Relaxed structures: CdO

Films of CdO with (001) faces were cut to different thicknesses. Each has the bulk's composition, and bare surfaces. The in-plane lattice was held at the bulk's, and all atoms relaxed.

The (001) surface of CdO (Fm-3m), 9.4 Å film, relaxed in r2SCAN (VASP):
8
Lattice="3.3406 0 0 0 3.3406 0 0 0 20.0607" pbc="T T F"
O 0.001 0 6.483
Cd 1.672 1.67 6.504
Cd 0.001 0 8.846
O 1.672 1.67 8.852
O 0.001 0 11.209
Cd 1.672 1.67 11.215
Cd 0.001 0 13.557
O 1.672 1.67 13.577

The (001) surface of CdO (Fm-3m), 14.1 Å film, relaxed in r2SCAN (VASP):
12
Lattice="3.3406 0 0 0 3.3406 0 0 0 24.7678" pbc="T T F"
O 0.002 0 6.47
Cd 1.672 1.67 6.491
Cd 0.002 0 8.836
O 1.672 1.67 8.841
O 0.002 0 11.202
Cd 1.672 1.67 11.203
Cd 0.002 0 13.565
O 1.672 1.67 13.566
O 0.002 0 15.927
Cd 1.672 1.67 15.931
Cd 0.002 0 18.277
O 1.673 1.67 18.298
